Crystal record: BaMgCu (P-62m)

This crystal was derived from BaMgAu (P-62m) by replacing Au by Cu.

r2SCAN: meta-GGA DFT (VASP), gave the structure
PBEsol: plane-wave DFT (GPAW), relaxed for itself
PET-OMAD-S: machine-learned potential, relaxed for itself

Computing times, on virtual CPUs of a shared Intel Xeon server
Method | k-points | One run
r2SCAN (VASP) | 5×5×8 | not given
r2SCAN (GPAW) | 5×5×8 | 8.4 min on 8 CPUs
PBEsol (GPAW) | 5×5×8 | 2.6 min on 2 CPUs
mBEEF (VASP) | 5×5×8 | not given
PET-OMAD-S | n/a | under 1 s on 1 CPU
One run is the wall time to compute the 9-atom cell from scratch, at fixed geometry with those k-points, plus any analysis of its bands, orbitals and charges, which differs between methods.

The density of states is a broadened average over interpolated bands, and can be 20% or more from the value at the Fermi level itself. The k-mesh alone can make changes of about 3% in the density of states, so its trend here is hardly resolved.

The crystal is hexagonal (P-62m). Its primitive cell in JSON:
{"lattice_angstrom": [[4.1364, 7.1645, 0.0], [4.1364, -7.1645, 0.0], [0.0, 0.0, -4.3395]], "species": ["Mg", "Mg", "Mg", "Ba", "Ba", "Ba", "Cu", "Cu", "Cu"], "fractional": [[0.7822, 0.0, 0.5], [0.2178, 0.2178, 0.5], [0.0, 0.7822, 0.5], [0.4208, 0.0, 0.0], [0.5792, 0.5792, 0.0], [0.0, 0.4208, 0.0], [0.0, 0.0, 0.0], [0.3333, 0.6667, 0.5], [0.6667, 0.3333, 0.5]]}

At 0 K, PET-OMAD-S finds no imaginary vibration in a supercell of 18 atoms.

Method | Formation energy (eV/atom) | Volume per atom (Å³) | Bulk modulus (GPa) | Density of states within 0.4 eV of E_F (states/eV per atom)
r2SCAN | 0.003 | 28.58 | n/a | 0.67
PBEsol | −0.006 | 27.21 | n/a | 0.68
PET-OMAD-S | 0.020 | 27.16 | 28 | n/a

It has no band gap in r2SCAN.